Relaxed structures: NaAlSi

The outermost plane of Al on both faces of a (100) film of NaAlSi was replaced by Zn, Sn or Tl. The film has 12 atoms in its cell. They relaxed, at the in-plane lattice that an earlier step gave it.

A (100) film of NaAlSi, about 8 Å thick, relaxed in LDA (GPAW):
12
Lattice="4.0691 0 0 0 7.1871 0 0 0 19.1055" pbc="T T F"
Na 0 2.61 6.515
Si 0 5.591 6.525
Al 2.035 6.888 6.645
Si 2.035 1.502 8.447
Al 0 7.155 8.544
Na 2.035 4.52 8.627
Na 0 2.668 10.478
Al 2.035 0.032 10.562
Si 0 5.685 10.658
Al 0 0.299 12.46
Si 2.035 1.596 12.581
Na 2.035 4.577 12.59

A (100) film of NaAlSi, about 8 Å thick, with Zn for the outermost Al, relaxed in LDA (GPAW):
12
Lattice="4.0691 0 0 0 7.1871 0 0 0 19.0758" pbc="T T F"
Na 0 2.539 6.44
Si 0 5.614 6.468
Zn 2.035 6.858 6.753
Si 2.035 1.512 8.454
Al 0 7.123 8.492
Na 2.035 4.513 8.566
Na 0 2.674 10.51
Al 2.035 0.064 10.584
Si 0 5.675 10.622
Zn 0 0.329 12.322
Si 2.035 1.574 12.608
Na 2.035 4.648 12.636

A (100) film of NaAlSi, about 8 Å thick, with Sn for the outermost Al, relaxed in LDA (GPAW):
12
Lattice="4.0691 0 0 0 7.1871 0 0 0 19.0758" pbc="T T F"
Sn 2.035 7.174 6.194
Na 0 2.603 6.379
Si 0 5.565 6.644
Al 0 0.018 8.541
Si 2.035 1.561 8.548
Na 2.035 4.529 8.565
Na 0 2.659 10.51
Si 0 5.626 10.528
Al 2.035 7.169 10.535
Si 2.035 1.622 12.432
Na 2.035 4.584 12.697
Sn 0 0.014 12.882

A (100) film of NaAlSi, about 8 Å thick, with Tl for the outermost Al, relaxed in LDA (GPAW):
12
Lattice="4.0691 0 0 0 7.1871 0 0 0 19.0758" pbc="T T F"
Tl 2.035 7.058 6.163
Na 0 2.499 6.401
Si 0 5.46 6.667
Al 0 0.011 8.514
Si 2.035 1.55 8.527
Na 2.035 4.512 8.617
Na 0 2.675 10.459
Si 0 5.637 10.549
Al 2.035 7.176 10.562
Si 2.035 1.728 12.409
Na 2.035 4.688 12.675
Tl 0 0.129 12.913
